Trigonal Sc2SSeTe from first principles

Sc2SSeTe was built from Sb2SSeTe (R3m; itself made from Sb2Te3 by substitution) by replacing Sb by Sc.

How was it computed?
Structure relaxed by PBE+D3(BJ) in the program GPAW. Also run on that structure: the hybrid HSE06 (our DFT code).

Computing times, on virtual CPUs of a shared Intel Xeon (Granite Rapids) server
Method | k-points | One run
PBE+D3(BJ) (GPAW) | 10×10×10 | 5.3 min on 8 CPUs
HSE06 (our DFT code) | 6×6×6 | not given
One run is the wall time to compute the 5-atom cell from scratch, at fixed geometry with those k-points, plus any analysis of its bands, orbitals and charges, which differs between methods.

Spin-orbit coupling is left out of the properties listed below, though the crystal holds Te. The formation energy's elemental references include the S8 molecule.

What does the calculation predict?
Property | Method and value
Band gap (eV) | PBE+D3(BJ) gives 0.91, HSE06 gives 1.68
Formation energy (eV/atom) | PBE+D3(BJ) gives −1.604
Volume per atom (Å³) | PBE+D3(BJ) gives 24.39

In PBE+D3(BJ) the gap is indirect; the valence edge is mainly Te p; the conduction edge is mainly Sc d.

Where are the atoms?
The crystal is trigonal (R3m). Its primitive cell in JSON:
{"lattice_angstrom": [[3.8917, 0.0, 0.0], [-1.9458, -3.3703, 0.0], [0.0, 2.2469, -9.2985]], "species": ["S", "Se", "Sc", "Sc", "Te"], "fractional": [[0.222, 0.4441, 0.6661], [0.7828, 0.5655, 0.3483], [0.4028, 0.8056, 0.2083], [0.5938, 0.1876, 0.7813], [0.9986, 0.9973, 0.9959]]}